Relaxed structures: La3Pt2NiZnSn2

Films of La3Pt2NiZnSn2 were cut with (010) or (110) faces. Each has the bulk's composition, and bare surfaces. Indices refer to the conventional cell of the ordered crystal (Amm2). On the hexagonal axes of the simpler crystal in which Zn and Sn aren't told apart, (010) is of the type {10-10} and (110) is of the type {10-12}. The in-plane lattice was held at the bulk's, and all atoms relaxed.

The (110) surface of La3Pt2NiZnSn2 (Amm2), 7.8 Å film, relaxed in r2SCAN:
36
Lattice="13.7302 0 0 0 7.5462 0 0 0 20.484" pbc="T T F"
La 3.429 6.825 6.598
Pt 11.251 0.471 7.13
Sn 11.622 5.174 7.164
Zn 13.129 2.276 7.304
La 6.113 3.168 7.26
Sn 0.686 5.29 7.801
La 8.623 6.845 7.902
Pt 1.204 0.482 7.98
Ni 5.693 0.678 8.248
Pt 3.456 4.532 8.272
Sn 3.482 1.834 8.493
Zn 5.642 5.9 8.69
La 10.27 2.71 8.833
Pt 7.675 4.408 9.493
La 12.501 7.443 9.603
Ni 12.476 4.706 9.744
Sn 7.351 1.666 9.893
La 0.966 2.914 10.148
La 2.712 6.687 10.336
Sn 10.057 5.439 10.591
Ni 4.932 0.933 10.74
La 4.907 3.67 10.881
Pt 9.733 0.635 10.991
La 7.138 6.484 11.651
Zn 11.767 2.127 11.794
Sn 0.197 5.607 11.991
Pt 0.222 0.759 12.212
Ni 11.715 4.452 12.236
Pt 2.474 4.255 12.504
La 8.785 3.071 12.582
Sn 2.992 1.517 12.683
Zn 4.279 6.049 13.18
La 11.295 6.941 13.224
Sn 5.786 1.401 13.32
Pt 6.157 4.244 13.354
La 0.249 3.052 13.886

The (110) surface of La3Pt2NiZnSn2 (Amm2), 7.8 Å film, relaxed in PBEsol:
36
Lattice="13.5436 0 0 0 7.4327 0 0 0 20.484" pbc="T T F"
La 3.416 6.692 6.625
Pt 11.176 0.461 7.14
Sn 11.406 5.102 7.213
La 6.028 3.272 7.311
Zn 12.963 2.346 7.386
Sn 0.673 5.147 7.795
La 8.493 6.738 7.937
Pt 1.187 0.451 7.961
Ni 5.707 0.713 8.112
Pt 3.416 4.454 8.334
Sn 3.492 1.751 8.505
La 10.054 2.633 8.752
Zn 5.519 5.929 8.918
Pt 7.557 4.352 9.573
La 12.352 7.328 9.59
Ni 12.306 4.477 9.758
Sn 7.203 1.613 9.923
La 1.035 2.85 10.134
La 2.593 6.566 10.351
Sn 9.969 5.33 10.561
Ni 4.866 0.761 10.726
Pt 9.615 0.636 10.911
La 4.819 3.611 10.894
Zn 11.653 2.213 11.566
La 7.118 6.35 11.733
Sn 0.136 5.467 11.979
Pt 0.213 0.738 12.15
Ni 11.465 4.429 12.372
La 8.679 3.021 12.547
Pt 2.442 4.167 12.523
Sn 2.955 1.431 12.689
Zn 4.209 6.063 13.098
La 11.144 6.989 13.173
Sn 5.766 1.386 13.271
Pt 5.996 4.177 13.344
La 0.212 2.976 13.859
